Crystal record: AgCuAl2 (P4mm)

This crystal was built from AgCuIn2 (P4mm; itself made from TiCu by substitution) by replacing In by Al.

How was it computed?
The geometry is from rev-vdW-DF2 (VASP, 500 eV cutoff) under symmetry constraints.

Computing times, on virtual CPUs of a shared server
Method | k-points | One run
rev-vdW-DF2 (VASP) | 12×12×5 | 56 s on 1 CPU
One run is the wall time to compute the 4-atom cell from scratch, at fixed geometry with those k-points, plus any analysis of its bands, orbitals and charges, which differs between methods.

The density of states is a broadened average over interpolated bands, and can be 20% or more from the value at the Fermi level itself. In a related crystal, the mean Fermi velocity still moved on a denser k-mesh. The Fermi velocity is from interpolated bands, which at times puts it 10 to 20% too low.

Where are the atoms?
{"space_group": "P4mm (No. 99)", "abc_angstrom": [2.806, 2.806, 7.771], "angles": [90, 90, 90], "sites": [["Cu", "1b", 0.5, 0.5, 0.1392], ["Ag", "1a", 0, 0, 0.8872], ["Al", "1a", 0, 0, 0.3488], ["Al", "1b", 0.5, 0.5, 0.6248]]}

What does the calculation predict?
Method | Formation energy (eV/atom) | Volume per atom (Å³) | Density of states at E_F (states/eV per atom) | Mean Fermi velocity (10⁵ m/s)
rev-vdW-DF2 | −0.033 | 15.29 | 0.35 | 8.9

It has no band gap in rev-vdW-DF2.